Relaxed structures: Mn2B

A uniaxial stress strained Mn2B along [100]. Positive strain is tensile. The atoms and the rest of the lattice relaxed, so that the only stress is the imposed one.

Mn2B (I4/mcm), relaxed in r2SCAN (VASP):
{"group": "I4/mcm", "cell": {"a": 5.022, "c": 4.071}, "sites": [["B", "4a", 0, 0, 0.25], ["Mn", "8h", 0.1586, 0.3414, 0]]}

Mn2B (I4/mcm), relaxed in BEEF-vdW (VASP):
{"group": "I4/mcm", "cell": {"a": 5.061, "c": 4.115}, "sites": [["B", "4a", 0, 0, 0.25], ["Mn", "8h", 0.1595, 0.3405, 0]]}

Mn2B (I4/mcm), -3% uniaxial strain along [100], relaxed in r2SCAN (VASP):
{"group": "Ibam", "cell": {"a": 4.871, "b": 5.067, "c": 4.109}, "sites": [["B", "4a", 0, 0, 0.25], ["Mn", "8j", 0.1582, 0.3392, 0.5]]}

Mn2B (I4/mcm), -3% uniaxial strain along [100], relaxed in PBEsol (GPAW):
{"group": "Ibam", "cell": {"a": 4.873, "b": 5.071, "c": 4.108}, "sites": [["B", "4a", 0, 0, 0.25], ["Mn", "8j", 0.1581, 0.3392, 0.5]]}

Mn2B (I4/mcm), -3% uniaxial strain along [100], relaxed in BEEF-vdW (VASP):
{"group": "Ibam", "cell": {"a": 4.91, "b": 5.106, "c": 4.155}, "sites": [["B", "4a", 0, 0, 0.25], ["Mn", "8j", 0.159, 0.3382, 0.5]]}

Mn2B (I4/mcm), -1.5% uniaxial strain along [100], relaxed in r2SCAN (VASP):
{"group": "Ibam", "cell": {"a": 4.947, "b": 5.045, "c": 4.089}, "sites": [["B", "4a", 0, 0, 0.25], ["Mn", "8j", 0.1584, 0.3403, 0.5]]}

Mn2B (I4/mcm), -1.5% uniaxial strain along [100], relaxed in PBEsol (GPAW):
{"group": "Ibam", "cell": {"a": 4.949, "b": 5.048, "c": 4.089}, "sites": [["B", "4a", 0, 0, 0.25], ["Mn", "8j", 0.1583, 0.3403, 0.5]]}

Mn2B (I4/mcm), -1.5% uniaxial strain along [100], relaxed in BEEF-vdW (VASP):
{"group": "Ibam", "cell": {"a": 4.985, "b": 5.084, "c": 4.134}, "sites": [["B", "4a", 0, 0, 0.25], ["Mn", "8j", 0.1593, 0.3394, 0.5]]}

Mn2B (I4/mcm), +1.5% uniaxial strain along [100], relaxed in r2SCAN (VASP):
{"group": "Ibam", "cell": {"a": 4.999, "b": 5.097, "c": 4.053}, "sites": [["B", "4a", 0, 0, 0.25], ["Mn", "8j", 0.1574, 0.3413, 0]]}

Mn2B (I4/mcm), +1.5% uniaxial strain along [100], relaxed in PBEsol (GPAW):
{"group": "Ibam", "cell": {"a": 5.002, "b": 5.099, "c": 4.052}, "sites": [["B", "4a", 0, 0, 0.25], ["Mn", "8j", 0.1573, 0.3414, 0]]}

Mn2B (I4/mcm), +1.5% uniaxial strain along [100], relaxed in BEEF-vdW (VASP):
{"group": "Ibam", "cell": {"a": 5.039, "b": 5.137, "c": 4.095}, "sites": [["B", "4a", 0, 0, 0.25], ["Mn", "8j", 0.1583, 0.3405, 0]]}

Mn2B (I4/mcm), +3% uniaxial strain along [100], relaxed in r2SCAN (VASP):
{"group": "Ibam", "cell": {"a": 4.977, "b": 5.173, "c": 4.036}, "sites": [["B", "4a", 0, 0, 0.25], ["Mn", "8j", 0.1564, 0.3413, 0]]}

Mn2B (I4/mcm), +3% uniaxial strain along [100], relaxed in PBEsol (GPAW):
{"group": "Ibam", "cell": {"a": 4.979, "b": 5.175, "c": 4.034}, "sites": [["B", "4a", 0, 0, 0.25], ["Mn", "8j", 0.1561, 0.3414, 0]]}

Mn2B (I4/mcm), +3% uniaxial strain along [100], relaxed in BEEF-vdW (VASP):
{"group": "Ibam", "cell": {"a": 5.018, "b": 5.213, "c": 4.077}, "sites": [["B", "4a", 0, 0, 0.25], ["Mn", "8j", 0.1571, 0.3405, 0]]}

Mn2B (I4/mcm), +3% uniaxial strain along [100], other dimensions held, relaxed in r2SCAN (VASP):
{"group": "Ibam", "cell": {"a": 5.022, "b": 5.173, "c": 4.071}, "sites": [["B", "4a", 0, 0, 0.25], ["Mn", "8j", 0.1569, 0.3413, 0]]}

Mn2B (I4/mcm), +3% uniaxial strain along [100], other dimensions held, relaxed in PBEsol (GPAW):
{"group": "Ibam", "cell": {"a": 5.024, "b": 5.175, "c": 4.071}, "sites": [["B", "4a", 0, 0, 0.25], ["Mn", "8j", 0.1567, 0.3414, 0]]}

Mn2B (I4/mcm), +3% uniaxial strain along [100], other dimensions held, relaxed in BEEF-vdW (VASP):
{"group": "Ibam", "cell": {"a": 5.061, "b": 5.213, "c": 4.115}, "sites": [["B", "4a", 0, 0, 0.25], ["Mn", "8j", 0.1578, 0.3404, 0]]}
